Computed properties of HfNbMo2Si4 (Pmm2)

HfNbMo2Si4 was built from HfTiMo2Si4 (Pmm2; itself made from TiSi by substitution) by replacing Ti by Nb.

How was it computed?
VASP relaxed the cell in r2SCAN, with PBE PAW potentials (Si, Nb_sv, Mo_sv, Hf_pv), a 500 eV cutoff, Gaussian smearing of 0.1 eV. A copy was also relaxed with PBEsol (VASP).

Computing times, on virtual CPUs of a shared Intel Xeon server
Method | k-points | One run
r2SCAN (VASP) | 12×5×8 | 4.5 min on 2 CPUs
PBEsol (VASP) | 12×5×8 | 3.4 min on 1 CPU
revTPSS (VASP) | 12×5×8 | 9.9 min on 1 CPU
One run is the wall time to compute the 8-atom cell from scratch, at fixed geometry with those k-points, plus any analysis of its bands, orbitals and charges, which differs between methods.

The density of states is a broadened average over interpolated bands, and can be 20% or more from the value at the Fermi level itself.

Where are the atoms?
data_HfNbMo2Si4
_symmetry_space_group_name_H-M 'Pmm2'
_symmetry_Int_Tables_number 25
_cell_length_a 3.192
_cell_length_b 7.743
_cell_length_c 5.101
_cell_angle_alpha 90
_cell_angle_beta 90
_cell_angle_gamma 90
loop_
_atom_site_label
_atom_site_fract_x
_atom_site_fract_y
_atom_site_fract_z
Si1 0 0.266 0.6286
Si2 0.5 0.244 0.1162
Nb1 0 0.5 0.9824
Mo1 0.5 0.5 0.473
Mo2 0 0 0.9771
Hf1 0.5 0 0.4839

What does the calculation predict?
Property | r2SCAN | PBEsol
Formation energy (eV/atom) | −0.262 | −0.363
Volume per atom (Å³) | 15.76 | 15.43
Density of states at E_F (states/eV per atom) | 0.41 | 0.43

It has no band gap in r2SCAN, and the states at the Fermi level are mainly Mo d and Nb d. The machine-learned potential MACE-MPA-0 has no result, as it relaxes the crystal to another structure.